Relaxed structures: LaTaO4

Films of LaTaO4 with (101) faces were cut to different thicknesses. Each has the bulk's composition, and bare surfaces. Indices refer to the conventional cell of the ordered crystal (I41/a). The in-plane lattice was held at the bulk's, and all atoms relaxed.

The (101) surface of LaTaO4 (I41/a), 4.9 Å film, relaxed in r2SCAN (VASP):
12
Lattice="5.4099 0 0 -2.7049 6.3956 0 0 0 16.7072" pbc="T T F"
O 0.893 3.453 6.134
O -0.15 6.387 6.08
La 2.591 2.08 6.975
Ta -0.047 4.788 7.006
O 3.603 4.261 7.48
O 4.697 1.568 8.069
O 0.713 5.14 8.638
O 1.807 2.447 9.227
Ta 0.047 1.92 9.701
La 2.819 4.628 9.732
O 0.15 0.321 10.628
O -0.893 3.255 10.573

The (101) surface of LaTaO4 (I41/a), 4.9 Å film, relaxed in PBEsol (VASP):
12
Lattice="5.3769 0 0 -2.6885 6.3285 0 0 0 16.7072" pbc="T T F"
O 0.902 3.376 6.125
O -0.133 6.305 6.066
La 2.565 2.031 7.009
Ta -0.049 4.707 6.993
O 3.558 4.205 7.458
O 4.681 1.562 8.077
O 0.696 5.076 8.63
O 1.819 2.432 9.249
Ta 0.049 1.931 9.715
La 2.812 4.606 9.698
O 0.133 0.332 10.641
O -0.902 3.262 10.582

The (101) surface of LaTaO4 (I41/a), 9.7 Å film, relaxed in r2SCAN (VASP):
24
Lattice="5.4099 0 0 -2.7049 6.3956 0 0 0 21.5748" pbc="T T F"
O 0.916 4.448 6.398
La 2.507 2.6 6.746
O 1.764 0.419 7.024
O 4.429 1.26 7.227
Ta -0.101 5.282 7.685
O -1.533 4.081 7.988
O 1.209 2.693 8.67
Ta -0.082 1.321 8.847
O 0.962 5.621 9.234
O -1.813 6.33 9.736
O 4.043 1.977 10.03
La 2.697 4.087 10.235
La 2.713 0.312 11.34
O 1.367 2.422 11.545
O -0.892 4.465 11.838
O 1.743 5.174 12.34
Ta 0.082 3.079 12.728
O 4.201 1.707 12.905
O 1.533 0.319 13.587
Ta 2.806 5.513 13.89
O 0.981 3.14 14.348
O 3.645 3.98 14.551
La 2.903 1.799 14.829
O 1.789 6.347 15.177

The (101) surface of LaTaO4 (I41/a), 9.7 Å film, relaxed in PBEsol (VASP):
24
Lattice="5.3769 0 0 -2.6885 6.3285 0 0 0 21.5748" pbc="T T F"
O 0.791 4.511 6.447
La 2.374 2.652 6.79
O 1.515 0.503 7.105
O 4.184 1.207 7.244
Ta -0.197 5.345 7.752
O -1.583 4.07 8.003
O 1.094 2.682 8.676
Ta -0.139 1.235 8.796
O 0.993 5.615 9.247
O -1.751 6.239 9.713
O 4.011 1.943 10.023
La 2.672 4.026 10.241
La 2.705 0.328 11.334
O 1.366 2.41 11.552
O -0.938 4.443 11.862
O 1.696 5.067 12.328
Ta 0.139 3.118 12.779
O 4.283 1.671 12.899
O 1.583 0.283 13.572
Ta 2.886 5.337 13.822
O 1.193 3.146 14.33
O -1.515 3.85 14.47
La 3.003 1.701 14.785
O 1.898 6.17 15.128

The (101) surface of LaTaO4 (I41/a), 14.6 Å film, relaxed in r2SCAN (VASP):
36
Lattice="5.4099 0 0 -2.7049 6.3956 0 0 0 26.4424" pbc="T T F"
O 0.913 4.441 6.379
La 2.484 2.592 6.697
O 1.769 0.404 6.923
O 4.403 1.253 7.253
Ta -0.121 5.287 7.647
O -1.545 4.07 7.945
O 1.202 2.685 8.624
Ta -0.111 1.342 8.865
O 0.917 5.628 9.216
O -1.824 6.327 9.675
O 4.031 1.989 10.081
La 2.652 4.092 10.166
La 2.666 0.324 11.356
O 1.281 2.404 11.436
O -0.925 4.423 11.852
O 1.78 5.201 12.192
Ta -0.016 2.974 12.646
O 4.091 1.671 12.961
O 1.319 0.42 13.482
Ta 2.721 5.513 13.796
O 0.925 3.286 14.25
O 3.63 4.063 14.591
O 1.424 6.083 15.007
La 2.744 1.767 15.086
La 0.053 4.395 16.276
O 1.379 0.102 16.361
O -0.881 2.16 16.768
O 1.788 2.859 17.227
Ta 0.111 0.749 17.578
O 1.503 5.802 17.818
O -1.16 4.417 18.497
Ta 2.826 3.199 18.795
O 1.007 0.838 19.19
O 3.641 1.687 19.52
La 0.221 5.894 19.746
O 1.792 4.046 20.064

The (101) surface of LaTaO4 (I41/a), 14.6 Å film, relaxed in PBEsol (VASP):
36
Lattice="5.3769 0 0 -2.6885 6.3285 0 0 0 26.4424" pbc="T T F"
O 0.675 4.567 6.458
La 2.244 2.699 6.759
O 1.399 0.545 7.054
O 4.058 1.262 7.261
Ta -0.327 5.406 7.753
O -1.7 4.106 7.974
O 0.984 2.707 8.657
Ta -0.258 1.265 8.803
O 0.892 5.678 9.236
O -1.821 6.258 9.658
O 3.929 1.983 10.067
La 2.543 4.059 10.186
La 2.592 0.372 11.367
O 1.199 2.427 11.475
O -1.062 4.44 11.902
O 1.655 5.139 12.182
Ta -0.055 3.033 12.713
O 4.071 1.673 12.956
O 1.306 0.397 13.487
Ta 2.744 5.365 13.73
O 1.034 3.259 14.26
O -1.627 3.957 14.541
O 1.49 5.97 14.967
La 2.785 1.697 15.076
La 0.145 4.339 16.257
O 1.448 0.086 16.375
O -0.868 2.14 16.784
O 1.796 2.72 17.207
Ta 0.258 0.804 17.64
O 1.705 5.691 17.785
O -0.988 4.291 18.469
Ta 3.015 2.992 18.69
O 1.318 0.807 19.181
O 3.978 1.524 19.388
La 0.445 5.699 19.684
O 2.014 3.831 19.984
